Trigonal V2W from first principles

The starting structure is a calculated one from the Alexandria database (agm002245312).

Structure relaxed by r2SCAN in our DFT code. Relaxed separately: PBEsol (our DFT code).

Computing times, on virtual CPUs of a shared AMD EPYC server
Method | k-points | One run
r2SCAN (our DFT code) | 10×10×14 | 33 s on 1 CPU
PBEsol (our DFT code) | 10×10×14 | 22 s on 1 CPU
TM (VASP) | 10×10×14 | not given
SCAN (GPAW) | 10×10×14 | not given
HSE06 (our DFT code) | 8×8×11 | 67 s on 2 CPUs
HISS+SOC (our DFT code) | 8×8×11 | 2.5 min on 8 CPUs
RPA@r2SCAN (VASP) | n/a | not given
PBEsol+DMFT (w2dynamics) | 24×18×18 | not given
One run is the wall time to compute the 3-atom cell from scratch, at fixed geometry with those k-points, plus any analysis of its bands, orbitals and charges, which differs between methods. The RPA's time for a cell covers about twenty starts of its program, on the primitive cell and several k-meshes, which count as one run. DMFT's k-points and times are for primitive cells, which can have fewer atoms, and one run covers its bands and all the iterations of its loop.

The plasma energy is the unscreened one, from the bands' slopes on the Fermi surface, which was sampled on a fine grid of its own, and not on the k-mesh. It is not the plasmon's energy, which is shifted by transitions between bands. Among metals that have been measured, Drude fits to optical data mostly come within 10% of such values for simple and noble metals. They are up to about 40% lower for transition metals and their compounds, and lower still for strongly correlated ones. The mean over directions is a root mean square. Spin-orbit coupling can matter with W: in tests on metals with 5d elements, it lowered the plasma energy by 5% typically and 17% at most. The resistivity is only the part that phonons cause in a perfect, ordered crystal, by the Boltzmann equation with harmonic phonons and no thermal expansion. In tests, half of 74 compounds measured 1.1 to 2 times r2SCAN's value, or 1.2 to 2.1 times PBEsol's, in part from their defects. A quarter measured more, carbides often several times as much, and a few about a third less than was computed. Spin-orbit coupling is left out, and can matter with W: in tests with Ta, W, Re, Ir and Pt, leaving it out put the resistivity 4 to 36% low. The mean over directions is the inverse of the mean conductivity, and is near a polycrystal's value.

The crystal is trigonal (P-3m1). Its primitive cell in POSCAR format:
V2W
1.0
4.259 0 0
-2.1295 3.6884 0
0 0 2.6995
V W
2 1
Direct
0.3333 0.6667 0.325
0.6667 0.3333 0.675
0 0 0

Method | Formation energy (eV/atom) | Volume per atom (Å³) | Resistivity from phonons at 300 K (mean over directions), in μΩ cm | Drude plasma energy (mean over directions), in eV
r2SCAN | −0.061 | 14.14 | 17.3 | 6.24
PBEsol | −0.060 | 13.86 | 14.0 | 6.65

It has no band gap in r2SCAN, and the states at the Fermi level are mainly V d. It has none in HSE06 or HISS+SOC either. Dynamical mean-field theory (PBEsol+DMFT in w2dynamics; U = 4.9 eV and J = 0.64 eV on V d) describes the paramagnet at 600 K. Such results depend on U and J. The paramagnet is a Fermi liquid. It has a mass enhancement of 1.3 and no large unscreened d moment.

At 0 K, r2SCAN finds no imaginary vibration in a supercell of 240 atoms. The RPA's numerical error is about 5 meV per atom in a crystal with a clear gap and 15 in one without, or at times three times that, so it doesn't resolve smaller differences. In RPA@r2SCAN (VASP), at the r2SCAN geometry, this crystal's formation energy from the elements is −0.047 eV/atom.